Ta5Nb5C2N3 (P3m1)

The starting structure is that of Nb2N (P-3m1), with 2/5 of the N replaced by C and 1/2 of the Nb replaced by Ta in one ordered arrangement.

Our DFT code relaxed the cell in r2SCAN, with our DFT code's soft PAW datasets, plane waves to 500 eV, Gaussian smearing of 0.1 eV. A copy was also relaxed with PBEsol (our DFT code), the machine-learned potential SevenNet-l3i5 and the hybrid HSE06 (our DFT code).

Computing times, on virtual CPUs of a shared AMD EPYC server
Method | k-points | One run
r2SCAN (our DFT code) | 13×13×2 | 2.2 min on 1 CPU
r2SCAN (VASP) | 13×13×2 | not given
PBEsol (our DFT code) | 13×13×2 | 92 s on 1 CPU
r2SCAN+SOC (our DFT code) | 13×13×2 | 76 s on 6 CPUs
HSE06 (our DFT code) | 12×12×2 | 57 s on 12 CPUs
SevenNet-l3i5 | n/a | under 1 s on 1 CPU
One run is the wall time to compute the 15-atom cell from scratch, at fixed geometry with those k-points, plus any analysis of its bands, orbitals and charges, which differs between methods.

The formation energy's elemental references include diamond-cubic C. HSE06 tends to make a metal's bands too wide and its moments too large, so a GGA is often nearer to measurement. The density of states is a broadened average over interpolated bands, and can be 20% or more from the value at the Fermi level itself.

The crystal is trigonal (P3m1). Its primitive cell in POSCAR format:
Ta5Nb5C2N3
1.0
3.1145 0 0
-1.5572 2.6972 0
0 0 24.4471
C N Nb Ta
2 3 5 5
Direct
0 0 0.0998
0 0 0.6989
0 0 0.3004
0 0 0.4989
0 0 0.9019
0.3333 0.6667 0.1514
0.6667 0.3333 0.4489
0.3333 0.6667 0.5486
0.3333 0.6667 0.7505
0.6667 0.3333 0.8512
0.6667 0.3333 0.0492
0.6667 0.3333 0.2506
0.3333 0.6667 0.3506
0.6667 0.3333 0.6484
0.3333 0.6667 0.9508

At 0 K, SevenNet-l3i5 finds no imaginary vibration in a supercell of 60 atoms.

Method | Formation energy (eV/atom) | Bulk modulus (GPa) | Density of states within 0.4 eV of E_F (states/eV per atom) | Shear modulus (GPa)
r2SCAN | −0.829 | n/a | 0.39 | n/a
PBEsol | −0.819 | 263 | 0.38 | 129
SevenNet-l3i5 | −0.702 | 245 | n/a | 88
HSE06 | −0.853 | n/a | 0.33 | n/a